Relaxed structures: C3H6CrN2O6

Biaxial strain was applied to C3H6CrN2O6 in the (001) plane. Positive strain is tensile. The atoms and the rest of the lattice relaxed, so that the only stress is the imposed one.

C3H6CrN2O6 (P21/m), -0.75% biaxial strain in the (001) plane, relaxed in rVV10:
{"group": "P2_1/m", "cell": {"a": 7.378, "b": 6.385, "c": 8.253, "beta": 110.85}, "sites": [["C", "2e", 0.1604, 0.25, 0.7172], ["C", "2e", 0.3622, 0.25, 0.7846], ["C", "2e", 0.4137, 0.25, 0.9654], ["Cr", "2e", 0.2023, 0.25, 0.2367], ["H", "2e", 0.0406, 0.75, 0.1491], ["H", "2e", 0.0569, 0.25, 0.5856], ["H", "2e", 0.4452, 0.75, 0.9322], ["H", "2e", 0.4605, 0.25, 0.714], ["H", "4f", 0.3963, 0.6274, 0.5817], ["N", "2e", 0.0991, 0.25, 0.8528], ["N", "2e", 0.2516, 0.25, 0.0055], ["O", "2e", 0.0256, 0.75, 0.8644], ["O", "2e", 0.455, 0.75, 0.6533], ["O", "4f", 0.2348, 0.0401, 0.4024], ["O", "4f", 0.2648, 0.5307, 0.249]]}

C3H6CrN2O6 (P21/m), -1.5% biaxial strain in the (001) plane, relaxed in r2SCAN+rVV10:
{"group": "P2_1/m", "cell": {"a": 7.372, "b": 6.254, "c": 8.143, "beta": 111.2}, "sites": [["C", "2e", 0.1564, 0.25, 0.7115], ["C", "2e", 0.3576, 0.25, 0.7781], ["C", "2e", 0.4108, 0.25, 0.961], ["Cr", "2e", 0.2036, 0.25, 0.2337], ["H", "2e", 0.0402, 0.75, 0.1519], ["H", "2e", 0.0514, 0.25, 0.5788], ["H", "2e", 0.4477, 0.75, 0.936], ["H", "2e", 0.454, 0.25, 0.7059], ["H", "4f", 0.402, 0.6261, 0.5848], ["N", "2e", 0.0981, 0.25, 0.8488], ["N", "2e", 0.2507, 0.25, 0.0018], ["O", "2e", 0.021, 0.75, 0.8677], ["O", "2e", 0.4616, 0.75, 0.6558], ["O", "4f", 0.2365, 0.0393, 0.3988], ["O", "4f", 0.2656, 0.532, 0.2464]]}

C3H6CrN2O6 (P21/m), -2.25% biaxial strain in the (001) plane, relaxed in r2SCAN+rVV10:
{"group": "P2_1/m", "cell": {"a": 7.316, "b": 6.206, "c": 8.148, "beta": 110.38}, "sites": [["C", "2e", 0.1591, 0.25, 0.716], ["C", "2e", 0.3609, 0.25, 0.7808], ["C", "2e", 0.4132, 0.25, 0.9626], ["Cr", "2e", 0.2019, 0.25, 0.2361], ["H", "2e", 0.0395, 0.75, 0.1466], ["H", "2e", 0.0547, 0.25, 0.5847], ["H", "2e", 0.4453, 0.75, 0.9358], ["H", "2e", 0.4584, 0.25, 0.7081], ["H", "4f", 0.4013, 0.6252, 0.5848], ["N", "2e", 0.0996, 0.25, 0.8536], ["N", "2e", 0.2518, 0.25, 0.0048], ["O", "2e", 0.023, 0.75, 0.8639], ["O", "2e", 0.4619, 0.75, 0.6546], ["O", "4f", 0.233, 0.0376, 0.4003], ["O", "4f", 0.2642, 0.5336, 0.2486]]}

C3H6CrN2O6 (P21/m), -2.25% biaxial strain in the (001) plane, other dimensions held, relaxed in r2SCAN+rVV10:
{"group": "P2_1/m", "cell": {"a": 7.317, "b": 6.206, "c": 8.119, "beta": 112.11}, "sites": [["C", "2e", 0.1479, 0.25, 0.7013], ["C", "2e", 0.3519, 0.25, 0.7677], ["C", "2e", 0.4105, 0.25, 0.9523], ["Cr", "2e", 0.2063, 0.25, 0.2279], ["H", "2e", 0.0392, 0.25, 0.5676], ["H", "2e", 0.0458, 0.75, 0.1584], ["H", "2e", 0.4444, 0.75, 0.9445], ["H", "2e", 0.447, 0.25, 0.6943], ["H", "4f", 0.3987, 0.6253, 0.5872], ["N", "2e", 0.093, 0.25, 0.8408], ["N", "2e", 0.2504, 0.25, 0.9945], ["O", "2e", 0.0221, 0.75, 0.8741], ["O", "2e", 0.4553, 0.75, 0.6613], ["O", "4f", 0.243, 0.0386, 0.395], ["O", "4f", 0.2689, 0.534, 0.2412]]}

C3H6CrN2O6 (P21/m), -2.25% biaxial strain in the (001) plane, other dimensions held, relaxed in rVV10:
{"group": "P2_1/m", "cell": {"a": 7.266, "b": 6.289, "c": 8.221, "beta": 111.07}, "sites": [["C", "2e", 0.1667, 0.25, 0.7199], ["C", "2e", 0.3717, 0.25, 0.79], ["C", "2e", 0.4223, 0.25, 0.9714], ["Cr", "2e", 0.1989, 0.25, 0.2376], ["H", "2e", 0.0399, 0.75, 0.1493], ["H", "2e", 0.0627, 0.25, 0.587], ["H", "2e", 0.4349, 0.75, 0.9245], ["H", "2e", 0.4726, 0.25, 0.7205], ["H", "4f", 0.3946, 0.6253, 0.5797], ["N", "2e", 0.1027, 0.25, 0.8546], ["N", "2e", 0.2562, 0.25, 0.0092], ["O", "2e", 0.0319, 0.75, 0.8687], ["O", "2e", 0.4569, 0.75, 0.6503], ["O", "4f", 0.2271, 0.0375, 0.4034], ["O", "4f", 0.2624, 0.5345, 0.2517]]}
